Relaxed structures: MoReS3Se

In MoReS3Se, one Re atom in 4 (next to 4 S and 2 Se) was replaced by Ga or Bi. All runs used one cell of 24 atoms, in which the atoms and the lattice relaxed.

MoReS3Se (Pmm2), relaxed in r2SCAN+D3(BJ):
{"group": "Pmm2", "cell": {"a": 3.175, "b": 12.45, "c": 5.55}, "sites": [["Mo", "1b", 0, 0.5, 0.313], ["Mo", "1c", 0.5, 0, 0.1456], ["Re", "1a", 0, 0, 0.6912], ["Re", "1d", 0.5, 0.5, 0.8493], ["S", "2g", 0, 0.3809, 0.6653], ["S", "2h", 0.5, 0.1295, 0.8295], ["S", "2h", 0.5, 0.3721, 0.1631], ["Se", "2g", 0, 0.1317, 0.3425]]}

MoReS3Se (Pmm2), relaxed in rVV10:
{"group": "Pmm2", "cell": {"a": 3.218, "b": 12.588, "c": 5.634}, "sites": [["Mo", "1a", 0, 0, 0.1461], ["Mo", "1d", 0.5, 0.5, 0.3112], ["Re", "1b", 0, 0.5, 0.8497], ["Re", "1c", 0.5, 0, 0.6924], ["S", "2g", 0, 0.1305, 0.8308], ["S", "2g", 0, 0.3708, 0.1626], ["S", "2h", 0.5, 0.3802, 0.664], ["Se", "2h", 0.5, 0.1331, 0.3429]]}

Ga substituting for Re (next to 4 S and 2 Se) in MoReS3Se (Pmm2), 1 in 4, relaxed in r2SCAN+D3(BJ):
{"group": "Amm2", "cell": {"a": 12.22, "b": 6.623, "c": 11.097}, "sites": [["Ga", "2a", 0, 0, 0.0927], ["Mo", "2b", 0.5, 0, 0.4159], ["Mo", "2b", 0.5, 0, 0.9153], ["Mo", "4d", 0, 0.2431, 0.8288], ["Re", "2a", 0, 0, 0.5836], ["Re", "4e", 0.5, 0.2447, 0.6687], ["S", "4c", 0.3781, 0, 0.5861], ["S", "4c", 0.3806, 0, 0.0892], ["S", "8f", 0.1245, 0.2399, 0.6634], ["S", "8f", 0.3757, 0.2492, 0.8334], ["Se", "4c", 0.1326, 0, 0.4116], ["Se", "4c", 0.1358, 0, 0.9183]]}

Ga substituting for Re (next to 4 S and 2 Se) in MoReS3Se (Pmm2), 1 in 4, relaxed in rVV10:
{"group": "Amm2", "cell": {"a": 12.3, "b": 6.739, "c": 11.286}, "sites": [["Ga", "2a", 0, 0, 0.0937], ["Mo", "2b", 0.5, 0, 0.4156], ["Mo", "2b", 0.5, 0, 0.9151], ["Mo", "4d", 0, 0.2427, 0.8277], ["Re", "2a", 0, 0, 0.5852], ["Re", "4e", 0.5, 0.247, 0.6692], ["S", "4c", 0.3777, 0, 0.5867], ["S", "4c", 0.3792, 0, 0.0886], ["S", "8f", 0.1262, 0.2386, 0.6633], ["S", "8f", 0.3747, 0.2493, 0.8337], ["Se", "4c", 0.1336, 0, 0.4116], ["Se", "4c", 0.1375, 0, 0.9173]]}

Bi substituting for Re (next to 4 S and 2 Se) in MoReS3Se (Pmm2), 1 in 4, relaxed in r2SCAN+D3(BJ):
{"group": "Amm2", "cell": {"a": 12.314, "b": 6.687, "c": 11.341}, "sites": [["Bi", "2a", 0, 0, 0.0817], ["Mo", "2b", 0.5, 0, 0.4147], ["Mo", "2b", 0.5, 0, 0.9133], ["Mo", "4d", 0, 0.2385, 0.8306], ["Re", "2a", 0, 0, 0.5908], ["Re", "4e", 0.5, 0.246, 0.6685], ["S", "4c", 0.381, 0, 0.5855], ["S", "4c", 0.383, 0, 0.0873], ["S", "8f", 0.1285, 0.226, 0.6726], ["S", "8f", 0.3783, 0.2498, 0.332], ["Se", "4c", 0.128, 0, 0.4165], ["Se", "4c", 0.1466, 0, 0.902]]}

Bi substituting for Re (next to 4 S and 2 Se) in MoReS3Se (Pmm2), 1 in 4, relaxed in rVV10:
{"group": "Amm2", "cell": {"a": 12.394, "b": 6.797, "c": 11.527}, "sites": [["Bi", "2a", 0, 0, 0.0822], ["Mo", "2b", 0.5, 0, 0.4138], ["Mo", "2b", 0.5, 0, 0.9134], ["Mo", "4d", 0, 0.2371, 0.8302], ["Re", "2a", 0, 0, 0.5915], ["Re", "4e", 0.5, 0.2484, 0.6685], ["S", "4c", 0.3805, 0, 0.5856], ["S", "4c", 0.3815, 0, 0.0865], ["S", "8f", 0.1304, 0.2247, 0.6731], ["S", "8f", 0.3773, 0.2498, 0.332], ["Se", "4c", 0.1293, 0, 0.4163], ["Se", "4c", 0.1491, 0, 0.9023]]}
